Relaxed structures: Sn3Si3Ge10

One point defect at a time was put into Sn3Si3Ge10: Ge-on-Sn antisite (next to 2 Ge and 2 Si); Si-on-Sn antisite (next to 2 Ge and 2 Si); H interstitial. The perfect cell has 32 atoms. Its lattice was held, and the atoms relaxed.

A neutral Ge-on-Sn antisite (next to 2 Ge and 2 Si) in Sn3Si3Ge10 (Imm2), 32-atom cell, relaxed in PBE:
32
Lattice="-8.3066 0 0 0 8.3121 0 0 0 -11.7638" pbc="T T T"
Ge 0 0 -11.654
Si 0 4.156 -11.626
Ge -6.238 0 -10.294
Ge -2.069 0 -10.294
Ge -6.336 4.156 -10.228
Ge -1.97 4.156 -10.228
Ge -6.349 2.062 -8.827
Ge -1.958 2.062 -8.827
Ge -6.349 6.25 -8.827
Ge -1.958 6.25 -8.827
Sn -4.153 2.051 -7.331
Si 0 2.059 -7.346
Sn -4.153 6.261 -7.331
Si 0 6.253 -7.346
Ge 0 0 -5.936
Ge 0 4.156 -5.932
Si -4.153 0 -5.762
Ge -4.153 4.156 -5.771
Ge -6.217 0 -4.451
Ge -2.089 0 -4.451
Ge -6.225 4.156 -4.41
Ge -2.082 4.156 -4.41
Ge -6.144 2.06 -2.995
Ge -2.162 2.06 -2.995
Ge -6.144 6.252 -2.995
Ge -2.162 6.252 -2.995
Si -4.153 1.992 -1.562
Si -4.153 6.32 -1.562
Sn 0 2.106 -1.445
Sn 0 6.206 -1.445
Ge -4.153 0 -0.068
Sn -4.153 4.156 -0.047

A neutral Si-on-Sn antisite (next to 2 Ge and 2 Si) in Sn3Si3Ge10 (Imm2), 32-atom cell, relaxed in PBE:
32
Lattice="-8.3066 0 0 0 8.3121 0 0 0 -11.7638" pbc="T T T"
Ge 0 0 -11.654
Si 0 4.156 -11.625
Ge -6.238 0 -10.294
Ge -2.069 0 -10.294
Ge -6.342 4.156 -10.218
Ge -1.965 4.156 -10.218
Ge -6.354 2.054 -8.819
Ge -1.952 2.054 -8.819
Ge -6.354 6.258 -8.819
Ge -1.952 6.258 -8.819
Si 0 2.024 -7.317
Sn -4.153 2.051 -7.333
Sn -4.153 6.261 -7.333
Si 0 6.288 -7.317
Si 0 0 -5.935
Ge 0 4.156 -5.925
Si -4.153 0 -5.767
Ge -4.153 4.156 -5.772
Ge -6.247 0 -4.479
Ge -2.059 0 -4.479
Ge -6.224 4.156 -4.41
Ge -2.082 4.156 -4.41
Ge -6.15 2.055 -3.004
Ge -2.156 2.055 -3.004
Ge -6.15 6.257 -3.004
Ge -2.156 6.257 -3.004
Si -4.153 1.987 -1.571
Si -4.153 6.325 -1.571
Sn 0 2.107 -1.445
Sn 0 6.205 -1.445
Ge -4.153 0 -0.07
Sn -4.153 4.156 -0.047

A neutral H interstitial in Sn3Si3Ge10 (Imm2), 32-atom cell, relaxed in PBE:
33
Lattice="-8.3066 0 0 0 8.3121 0 0 0 -11.7638" pbc="T T T"
Ge 0 0.021 -11.634
Si 0 4.19 -11.626
Ge -6.326 4.176 -10.25
Ge -1.981 4.176 -10.25
Ge -6.22 8.293 -10.315
Ge -2.086 8.293 -10.315
Ge -6.274 2.058 -8.918
Ge -2.033 2.058 -8.918
Ge -6.319 6.244 -8.834
Ge -1.988 6.244 -8.834
Si 0 1.847 -7.652
Si 0 6.232 -7.421
Sn -4.153 2.078 -7.307
Sn -4.153 6.296 -7.305
H 0 3.133 -6.673
Sn 0 8.298 -5.862
Ge -4.153 4.195 -5.763
Si -4.153 0.035 -5.737
Ge 0 4.57 -5.625
Ge -6.121 0.052 -4.344
Ge -2.186 0.052 -4.344
Ge -6.162 4.228 -4.313
Ge -2.145 4.228 -4.313
Ge -6.131 2.117 -2.928
Ge -2.176 2.117 -2.928
Ge -6.11 6.311 -2.914
Ge -2.197 6.311 -2.914
Si -4.153 2.034 -1.508
Si -4.153 6.36 -1.488
Sn 0 2.129 -1.412
Sn 0 6.242 -1.432
Ge -4.153 0.026 -0.053
Sn -4.153 4.195 -0.029
